Crystal record: Ga4TeSe5 (C2)

This crystal was built from Sc2Te3 (R-3c) by replacing 83.3% of the Te by Se in an ordered pattern, then replacing Sc by Ga.

Method
PBEsol: plane-wave DFT (VASP), gave the structure
r2SCAN: meta-GGA DFT (VASP), relaxed for itself
LDA: plane-wave DFT (GPAW), relaxed for itself

Computing times, on virtual CPUs of a shared Intel Xeon server
Method | k-points | One run
PBEsol (VASP) | 5×5×5 | not given
LDA (GPAW) | 5×5×5 | 2 min on 4 CPUs
r2SCAN (VASP) | 5×5×5 | not given
One run is the wall time to compute the 10-atom cell from scratch, at fixed geometry with those k-points, plus any analysis of its bands, orbitals and charges, which differs between methods.

Optical values are for the mean permittivity over polarisations, from direct transitions, broadened by 0.1 eV or more, and lack excitons, local fields and phonons. They have a k-mesh of their own (8×8×8), which can leave them a few per cent off.

Structure
The crystal is monoclinic (C2). Its primitive cell in JSON:
{"lattice_angstrom": [[-4.0327, 0.0, 5.9726], [1.7017, -3.2711, 5.9224], [1.7017, 3.2711, 5.9224]], "species": ["Ga", "Ga", "Ga", "Ga", "Se", "Se", "Se", "Se", "Se", "Te"], "fractional": [[0.6247, 0.6494, 0.6555], [0.3267, 0.378, 0.353], [0.8753, 0.8445, 0.8506], [0.1733, 0.147, 0.122], [0.0434, 0.4466, 0.7565], [0.9467, 0.5425, 0.2557], [0.25, 0.9484, 0.5516], [0.4566, 0.7435, 0.0534], [0.5533, 0.2443, 0.9575], [0.75, 0.0558, 0.4442]]}

Properties
Formation energy (eV/atom): PBEsol gives −0.355, r2SCAN gives −0.419, LDA gives −0.372
Volume per atom (Å³): PBEsol gives 22.27, r2SCAN gives 22.64, LDA gives 21.71
Reflectance at 589 nm (%): PBEsol gives 49.6, r2SCAN gives 44.9
Refractive index at 589 nm: PBEsol gives 4.63, r2SCAN gives 4.50

It has no band gap in PBEsol. The machine-learned potential MACE-MPA-0 has no result, as it relaxes the crystal to another structure.

Stability
At 0 K, PBEsol finds no imaginary vibration at the zone centre.